Relaxed structures: Fe2PtAu

The outermost plane of Au on both faces of a (110) film of Fe2PtAu was replaced by Li, Cu or Ag. The film has 16 atoms in its cell. They relaxed, at the in-plane lattice that an earlier step gave it.

A (110) film of Fe2PtAu, about 8 Å thick, spin-polarized, relaxed in PBEsol (GPAW):
16
Lattice="7.5697 0 0 0 3.8325 0 0 0 18.7367" pbc="T T F"
Au 3.785 0 6.361
Pt 0 0 6.554
Fe 1.777 1.916 6.573
Fe 5.793 1.916 6.573
Fe 1.857 0 8.354
Fe 5.713 0 8.354
Pt 0 1.916 8.437
Au 3.785 1.916 8.383
Pt 0 0 10.3
Au 3.785 0 10.354
Fe 1.857 1.916 10.383
Fe 5.713 1.916 10.383
Fe 1.777 0 12.164
Fe 5.793 0 12.164
Pt 0 1.916 12.182
Au 3.785 1.916 12.376

A (110) film of Fe2PtAu, about 8 Å thick, with Li for the outermost Au, spin-polarized, relaxed in PBEsol (GPAW):
16
Lattice="7.5697 0 0 0 3.8325 0 0 0 18.9254" pbc="T T F"
Li 3.785 0 6.401
Pt 0 0 6.674
Fe 1.688 1.916 6.763
Fe 5.882 1.916 6.763
Au 3.785 1.916 8.33
Fe 1.895 0 8.491
Fe 5.675 0 8.491
Pt 0 1.916 8.57
Pt 0 0 10.355
Fe 1.895 1.916 10.435
Fe 5.675 1.916 10.435
Au 3.785 0 10.596
Fe 1.688 0 12.162
Fe 5.882 0 12.162
Pt 0 1.916 12.252
Li 3.785 1.916 12.524

A (110) film of Fe2PtAu, about 8 Å thick, with Cu for the outermost Au, spin-polarized, relaxed in PBEsol (GPAW):
16
Lattice="7.5697 0 0 0 3.8325 0 0 0 18.9254" pbc="T T F"
Pt 0 0 6.662
Cu 3.785 0 6.722
Fe 1.791 1.916 6.722
Fe 5.779 1.916 6.722
Au 3.785 1.916 8.448
Fe 1.863 0 8.459
Fe 5.706 0 8.459
Pt 0 1.916 8.537
Pt 0 0 10.388
Au 3.785 0 10.477
Fe 1.863 1.916 10.466
Fe 5.706 1.916 10.466
Fe 1.791 0 12.203
Fe 5.779 0 12.203
Cu 3.785 1.916 12.204
Pt 0 1.916 12.264

A (110) film of Fe2PtAu, about 8 Å thick, with Ag for the outermost Au, spin-polarized, relaxed in PBEsol (GPAW):
16
Lattice="7.5697 0 0 0 3.8325 0 0 0 18.9254" pbc="T T F"
Ag 3.785 0 6.42
Pt 0 0 6.658
Fe 1.739 1.916 6.698
Fe 5.831 1.916 6.698
Au 3.785 1.916 8.439
Fe 1.867 0 8.462
Fe 5.703 0 8.462
Pt 0 1.916 8.544
Pt 0 0 10.381
Au 3.785 0 10.487
Fe 1.867 1.916 10.464
Fe 5.703 1.916 10.464
Fe 1.739 0 12.228
Fe 5.831 0 12.228
Pt 0 1.916 12.268
Ag 3.785 1.916 12.506
